Relaxed structures: Cs2CdAsH

In Cs2CdAsH, every As atom was replaced by P or Sb. Each began in the structure of Cs2CdAsH, and the atoms and the lattice relaxed within its symmetry.

Cs2CdAsH (P21/m), relaxed in r2SCAN (VASP):
{"group": "P2_1/m", "cell": {"a": 7.808, "b": 4.521, "c": 10.494, "beta": 109.63}, "sites": [["As", "2e", 0.3582, 0.25, 0.7131], ["Cd", "2e", 0.462, 0.25, 0.249], ["Cs", "2e", 0.1808, 0.75, 0.4054], ["Cs", "2e", 0.2177, 0.75, 0.9484], ["H", "2e", 0.2056, 0.25, 0.1799]]}

Cs2CdAsH (P21/m), relaxed in PBEsol (GPAW):
{"group": "P2_1/m", "cell": {"a": 7.686, "b": 4.467, "c": 10.266, "beta": 109.6}, "sites": [["As", "2e", 0.3572, 0.25, 0.7123], ["Cd", "2e", 0.4595, 0.25, 0.2492], ["Cs", "2e", 0.1801, 0.75, 0.4051], ["Cs", "2e", 0.2182, 0.75, 0.9482], ["H", "2e", 0.2024, 0.25, 0.18]]}

Cs2CdPH (P21/m), relaxed in PBEsol (GPAW):
{"group": "P2_1/m", "cell": {"a": 7.624, "b": 4.342, "c": 10.163, "beta": 109.83}, "sites": [["Cd", "2e", 0.4643, 0.25, 0.2518], ["Cs", "2e", 0.1757, 0.75, 0.4064], ["Cs", "2e", 0.2186, 0.75, 0.9455], ["H", "2e", 0.2039, 0.25, 0.1815], ["P", "2e", 0.3613, 0.25, 0.713]]}

Cs2CdSbH (P21/m), held on the lattice of Cs2CdAsH, relaxed in r2SCAN (VASP):
{"group": "P2_1/m", "cell": {"a": 7.808, "b": 4.521, "c": 10.493, "beta": 109.63}, "sites": [["Cd", "2e", 0.4487, 0.25, 0.243], ["Cs", "2e", 0.1816, 0.75, 0.3976], ["Cs", "2e", 0.2078, 0.75, 0.9525], ["H", "2e", 0.1979, 0.25, 0.1755], ["Sb", "2e", 0.3458, 0.25, 0.7105]]}

Cs2CdSbH (P21/m), held on the lattice of Cs2CdAsH, relaxed in PBEsol (GPAW):
{"group": "P2_1/m", "cell": {"a": 7.686, "b": 4.467, "c": 10.266, "beta": 109.6}, "sites": [["Cd", "2e", 0.4458, 0.25, 0.2439], ["Cs", "2e", 0.1797, 0.75, 0.3973], ["Cs", "2e", 0.2093, 0.75, 0.9522], ["H", "2e", 0.1939, 0.25, 0.1754], ["Sb", "2e", 0.3458, 0.25, 0.7095]]}
